Hexagonal Ba2PtIrSb2 from first principles

Ba2PtIrSb2 was modelled from Ba2PdNiSb2 (P-6m2) by replacing Pd by Pt, then replacing Ni by Ir.

We optimised the atoms and lattice with plane-wave PBEsol in our DFT code, keeping the symmetry. For comparison we relaxed it with the hybrid HSE06 (our DFT code) and the machine-learned potential MACE-MPA-0.

Computing times, on virtual CPUs of a shared AMD EPYC server
Method | k-points | One run
PBEsol (our DFT code) | 10×10×4 | 50 s on 1 CPU
r2SCAN (our DFT code) | 10×10×4 | 46 s on 1 CPU
OFR2 (VASP) | 10×10×4 | not given
HSEsol (our DFT code) | 8×8×3 | 64 s on 4 CPUs
HSE06 (our DFT code) | 8×8×3 | 61 s on 4 CPUs
MACE-MPA-0 | n/a | under 1 s on 1 CPU
One run is the wall time to compute the 6-atom cell from scratch, at fixed geometry with those k-points, plus any analysis of its bands, orbitals and charges, which differs between methods.

HSE06 tends to make a metal's bands too wide and its moments too large, so a GGA is often nearer to measurement. The density of states is a broadened average over interpolated bands, and can be 20% or more from the value at the Fermi level itself.

data_Ba2PtIrSb2
_symmetry_space_group_name_H-M 'P-6m2'
_symmetry_Int_Tables_number 187
_cell_length_a 4.496
_cell_length_b 4.496
_cell_length_c 9.777
_cell_angle_alpha 90
_cell_angle_beta 90
_cell_angle_gamma 120
loop_
_atom_site_label
_atom_site_fract_x
_atom_site_fract_y
_atom_site_fract_z
Ir1 0.3333 0.6667 0
Pt1 0.6667 0.3333 0.5
Sb1 0.3333 0.6667 0.5
Sb2 0.6667 0.3333 0
Ba1 0 0 0.2494

Property | Method and value
Formation energy (eV/atom) | PBEsol gives −0.700, HSE06 gives −0.843, MACE-MPA-0 gives −0.732
Volume per atom (Å³) | PBEsol gives 28.52, HSE06 gives 29.38, MACE-MPA-0 gives 30.37
Bulk modulus (GPa) | PBEsol gives 68, HSE06 gives 67, MACE-MPA-0 gives 57
Density of states at E_F (states/eV per atom) | PBEsol gives 0.91, HSE06 gives 0.60
Shear modulus (GPa) | PBEsol gives 22, HSE06 gives 25, MACE-MPA-0 gives 18
Debye temperature from elasticity (K) | PBEsol gives 174, HSE06 gives 186, MACE-MPA-0 gives 159

It has no band gap in PBEsol, and the states at the Fermi level are mainly Sb p and Ir d. It has none in HSEsol or HSE06 either.

At 0 K, PBEsol finds no imaginary vibration at the zone centre.